Computed properties of CoPd2Al3 (P-3m1)

This crystal was built from PdAl (Pm-3m) by replacing 33.3% of the Pd by Co in an ordered pattern.

We optimised the atoms and lattice with plane-wave r2SCAN in VASP, keeping the symmetry. For comparison we relaxed it with the machine-learned potential PET-OMAD-S.

Computing times, on virtual CPUs of a shared Intel Xeon server
Method | k-points | One run
r2SCAN (VASP) | 10×10×7 | 4.1 min on 1 CPU
LAK (VASP) | 10×10×7 | 2.2 min on 4 CPUs
PET-OMAD-S | n/a | under 1 s on 1 CPU
One run is the wall time to compute the 6-atom cell from scratch, at fixed geometry with those k-points, plus any analysis of its bands, orbitals and charges, which differs between methods.

The properties listed below are for a state with no moment on Co. Bulk CoPd2Al3 was computed without spin, since parallel spins gain little or nothing in it. At its relaxed geometry under PBEsol, an antiparallel start keeps its moments and ends about 10 meV per magnetic atom lower, which may be the k-mesh's error, so whether it is magnetic is left open. The thermal expansion is from quasi-harmonic theory to first order, for the perfect crystal. Against 74 measured crystals, r2SCAN's mean coefficient was typically 10% off, and one time in ten 30% or more. PBEsol's was no worse, at 9% and 21%. The phonons were computed in supercells, with k-meshes of their own and a smearing of 0.3 eV. The learned potential's expansion is only a rough guide: typically 10% off PBEsol's, and at times a third or more. A metal's electrons add a small part, which the learned potential leaves out. The heat capacity is that of harmonic phonons and any free electrons at the static lattice, with the work of expansion. Against 65 measured crystals, the heat capacity in r2SCAN or PBEsol was typically 1.5% off, and one time in ten 5% or more.

{"space_group": "P-3m1 (No. 164)", "abc_angstrom": [4.214, 4.214, 5.189], "angles": [90, 90, 120], "sites": [["Al", "2d", 0.3333, 0.6667, 0.1548], ["Al", "1b", 0, 0, 0.5], ["Co", "1a", 0, 0, 0], ["Pd", "2d", 0.6667, 0.3333, 0.3284]]}

At 0 K, r2SCAN finds no imaginary vibration at the zone centre. Its r2SCAN energy of mixing from PdAl and CoAl in the Pm-3m structure is +83 meV/atom.

Property | r2SCAN | PET-OMAD-S
Formation energy (eV/atom) | −0.709 | n/a
Volume per atom (Å³) | 13.30 | 13.19
Mean linear thermal expansion coefficient at 300 K (10⁻⁶/K) | 11.6 | 13.0
Heat capacity at constant pressure at 300 K (J/(K·mol of atoms)) | 23.6 | 23.3

It has no band gap in r2SCAN, and the states at the Fermi level are mainly Co d and Pd d. The force field EAM disagrees on the volume per atom, giving 15.14 Å³. VdW-DF2 in the program VASP disagrees on the volume per atom, giving 14.42 Å³. The hybrid HSE06 in the program VASP has no result, as it failed a test of convergence. The hybrid HSEsol in the program VASP has no result, as it failed a test of convergence.